Relaxed structures: Ca3SnO

One point defect at a time was put into Ca3SnO: O vacancy; Sn vacancy. The perfect cell has 35 atoms. Its lattice was held, and the atoms relaxed.

A neutral O vacancy in Ca3SnO (Pm-3m), 35-atom cell, relaxed in PBEsol (VASP):
{"group": "R-3", "cell": {"a": 17.881, "c": 8.277}, "sites": [["Ca", "9e", 0, 0.5, 0], ["Ca", "18f", 0.0232, 0.6191, 0.3335], ["Ca", "18f", 0.0243, 0.1222, 0.3285], ["Ca", "18f", 0.0718, 0.8566, 0.9998], ["O", "18f", 0.0479, 0.2388, 0.1657], ["Sn", "3a", 0, 0, 0], ["Sn", "18f", 0.0476, 0.238, 0.6665]]}
